Crystal record: La6Mn6Si17 (I-43m)

The starting structure is that of La6Ni6P17 (I-43m), with Ni replaced by Mn, and P replaced by Si.

Method
VASP relaxed the atoms and the lattice in PBE, with PBE PAW potentials (Si, Mn_pv, La), a 520 eV cutoff, Gaussian smearing of 0.1 eV and 4×4×4 k-points along the computed cell's own vectors. The spins are collinear and spin–orbit coupling is left out, so no moment has an orbital part. An atom's moment is the part within a sphere round it, so the atoms' moments needn't add up to the cell's. In a test, such moments on V to Ni lay typically 0.2 to 0.4 μB from measured ordered moments. In a test, a search of spin orders like the one below ended with antiparallel spins for three in four known antiferromagnets, and with parallel ones for seven in eight ferromagnets.

Computing times, on virtual CPUs of a shared Intel Xeon server
Method | k-points | Work | Runs | Total CPU time
PBE (VASP) | 4×4×4 | 1 cell of 29 atoms, relaxed | 18 | 15 h
A total includes any relaxation, mostly from another method's geometry, and further runs for band edges, spin states, other properties or references, whose cells and meshes can differ.

A machine-learned potential finds that the relaxed structure, once disturbed, distorts and gains about 211 meV per atom or more. The PBE formation energy is against the pure elements, each relaxed by the same method, and has no fitted corrections. In a test on known compounds, such values lay typically 0.05 eV per atom from measured enthalpies, and over 0.18 in one case of ten. It doesn't show whether the crystal is stable against other compounds.

Structure
The crystal is cubic, I-43m (No. 217), with a = 10.669 Å. These and the sites are of the conventional cell, and the computed one has 29 atoms.

Element | Site | Position | Spin moment in PBE (μB)
Si | 2a | 0, 0, 0 | −0.01
Si | 8c | 0.2988, 0.2988, 0.2988 | 0.04
Si | 24g | 0.0711, 0.2978, 0.2978 | −0.07
Mn | 12d | 0, 1/4, 1/2 | 2.90
La | 12e | 0, 0, 0.2947 | 0.02

Results
Net spin moment of the 29-atom cell: PBE gives 17.87 μB
Formation energy: PBE gives −0.060 eV/atom
Volume: PBE gives 20.94 Å³ per atom

In PBE the state given has parallel spins, and no gap or one of under 0.1 eV. Its spins started with sizes of 4 μB on Mn. The crystal was first relaxed from a start with parallel spins, and two other patterns of signs were then tried at that geometry. The first state is the one given. The nearest other had antiparallel spins that don't cancel, with a net moment of 11.99 μB for this cell, and lay 54 meV per atom of Mn above it. An order that wasn't tried may lie lower. The relaxation kept the symmetry of the atoms and their starting spins. Any distortions of under 0.02 Å were then averaged out.